Crystal record: Ag2Cu2InSn (I4mm)

Ag2Cu2InSn was built from Pd2Cu2InSn (I4mm; itself made from CuAuSn by substitution) by replacing Pd by Ag.

Method
The geometry is from r2SCAN (our DFT code, 500 eV cutoff) under symmetry constraints. Values from PBEsol (our DFT code), the machine-learned potential MACE-MPA-0 and vdW-DF2 (VASP) follow a separate relaxation.

Computing times, on virtual CPUs of a shared AMD EPYC server
Method | k-points | One run
r2SCAN (our DFT code) | 9×9×9 | 95 s on 1 CPU
PBEsol (our DFT code) | 9×9×9 | 62 s on 1 CPU
vdW-DF2 (VASP) | 9×9×9 | not given
r2SCAN (our DFT code, second run) | 9×9×9 | 70 s on 1 CPU
HSE06 (our DFT code) | 7×7×7 | 60 s on 6 CPUs
MACE-MPA-0 | n/a | under 1 s on 1 CPU
One run is the wall time to compute the 6-atom cell from scratch, at fixed geometry with those k-points, plus any analysis of its bands, orbitals and charges, which differs between methods.

vdW-DF2 is the second nonlocal van der Waals functional, made for molecules. The density of states is a broadened average over interpolated bands, and can be 20% or more from the value at the Fermi level itself.

Structure
The crystal is tetragonal (I4mm). Its primitive cell in JSON:
{"lattice_angstrom": [[1.0452, -2.7184, 2.9124], [-1.0452, 2.7184, 2.9124], [-4.9394, -5.0194, 0.0]], "species": ["Cu", "Cu", "Ag", "Ag", "In", "Sn"], "fractional": [[0.0007, 0.4993, 0.9986], [0.5007, 0.9993, 0.9986], [0.8661, 0.1339, 0.2678], [0.1328, 0.8672, 0.7343], [0.3527, 0.6473, 0.2947], [0.647, 0.353, 0.706]]}

Properties
Formation energy (eV/atom): r2SCAN gives 0.077, PBEsol gives 0.037, MACE-MPA-0 gives 0.048, vdW-DF2 gives 0.091
Volume per atom (Å³): r2SCAN gives 18.13, PBEsol gives 17.62, MACE-MPA-0 gives 18.80, vdW-DF2 gives 21.65
Bulk modulus (GPa): PBEsol gives 93
Density of states at E_F (states/eV per atom): r2SCAN gives 0.35, PBEsol gives 0.35, vdW-DF2 gives 0.41
Shear modulus (GPa): PBEsol gives 14
Highest phonon at Γ (cm⁻¹): r2SCAN gives 174, PBEsol gives 182, MACE-MPA-0 gives 156

It has no band gap in r2SCAN. It has none in HSE06 either.

Stability
At 0 K, r2SCAN finds no imaginary vibration at the zone centre, though MACE-MPA-0 finds almost no stiffness against one strain. In r2SCAN it is unstable against its elements.